Ba2Zn4AlGaPb2 (Amm2)

Ba2Zn4AlGaPb2 was derived from BaZn2AlSn (I4mm) by replacing 50% of the Al by Ga in an ordered pattern, then replacing Sn by Pb.

We optimised the atoms and lattice with plane-wave r2SCAN in our DFT code, keeping the symmetry. For comparison we relaxed it with PBEsol (our DFT code), the machine-learned potential PET-MAD-S 1.6 and BEEF-vdW (VASP).

Computing times, on virtual CPUs of a shared Intel Xeon server
Method | k-points | One run
r2SCAN (our DFT code) | 6×6×5 | 3.2 min on 1 CPU
PBEsol (our DFT code) | 6×6×5 | 2.3 min on 1 CPU
BEEF-vdW (VASP) | 6×6×5 | not given
r2SCAN+rVV10 (our DFT code) | 6×6×5 | 1.7 min on 1 CPU
HSE06 (our DFT code) | 6×6×5 | 1.9 min on 8 CPUs
PET-MAD-S 1.6 | n/a | under 1 s on 1 CPU
One run is the wall time to compute the 10-atom cell from scratch, at fixed geometry with those k-points, plus any analysis of its bands, orbitals and charges, which differs between methods.

BEEF-vdW is a GGA with nonlocal correlation for dispersion forces, fitted with surface chemistry in mind. The density of states is a broadened average over interpolated bands, and can be 20% or more from the value at the Fermi level itself.

The crystal is orthorhombic (Amm2). Its primitive cell in POSCAR format:
Ba2Zn4AlGaPb2
1.0
-2.3443 -2.3443 -5.6753
2.3443 2.3443 -5.6753
4.6592 -4.6592 0
Ga Al Zn Pb Ba
1 1 4 2 2
Direct
0.8719 0.8719 0.5
0.369 0.369 0
0.0123 0.5213 0.2513
0.5213 0.0123 0.7487
0.5213 0.0123 0.2513
0.0123 0.5213 0.7487
0.6229 0.6229 0
0.126 0.126 0.5
0.9986 0.9986 0
0.4977 0.4977 0.5

Property | r2SCAN | PBEsol | PET-MAD-S 1.6 | BEEF-vdW
Formation energy (eV/atom) | −0.350 | −0.290 | −0.357 | −0.282
Volume per atom (Å³) | 24.80 | 24.01 | 24.82 | 26.38
Density of states at E_F (states/eV per atom) | 0.37 | 0.38 | n/a | 0.41
Highest phonon at Γ (cm⁻¹) | 241 | 245 | 241 | n/a

It has no band gap in r2SCAN. It has none in HSE06 either. With 8×8×7 k-points in place of 6×6×5, r2SCAN gives a density of states at E_F of 0.33 states/eV per atom.

At 0 K, r2SCAN finds no imaginary vibration at the zone centre, though PBEsol finds it unstable against strain.